Au4PbBi (F-43m)

The starting structure is that of Au2Bi (Fd-3m), with half of the Bi replaced by Pb in one ordered arrangement.

We optimised the atoms and lattice with plane-wave PBE in GPAW, keeping the symmetry. For comparison we relaxed it with the machine-learned potential MACE-MPA-0.

Computing times, on virtual CPUs of a shared server
Method | k-points | One run
PBE (GPAW) | 8×8×8 | 76 s on 2 CPUs
MACE-MPA-0 | n/a | under 1 s on 1 CPU
One run is the wall time to compute the 6-atom cell from scratch, at fixed geometry with those k-points, plus any analysis of its bands, orbitals and charges, which differs between methods.

The density of states is a broadened average over interpolated bands, and can be 20% or more from the value at the Fermi level itself.

The crystal is cubic (F-43m). Its primitive cell in JSON:
{"lattice_angstrom": [[-2.8715, -2.8715, 4.0609], [0.0, -5.743, 0.0], [2.8715, -2.8715, 4.0609]], "species": ["Au", "Au", "Au", "Au", "Pb", "Bi"], "fractional": [[0.3751, 0.3751, 0.3751], [0.8748, 0.3751, 0.3751], [0.3751, 0.8748, 0.3751], [0.3751, 0.3751, 0.8748], [0.0, 0.0, 0.0], [0.75, 0.75, 0.75]]}

Property | Method and value
Formation energy (eV/atom) | PBE gives −0.074, MACE-MPA-0 gives −0.072
Volume per atom (Å³) | PBE gives 22.32, MACE-MPA-0 gives 22.45
Bulk modulus (GPa) | MACE-MPA-0 gives 81
Density of states at E_F (states/eV per atom) | PBE gives 0.36

It has no band gap in PBE.

At 0 K, MACE-MPA-0 finds a vibration that is very soft or unstable.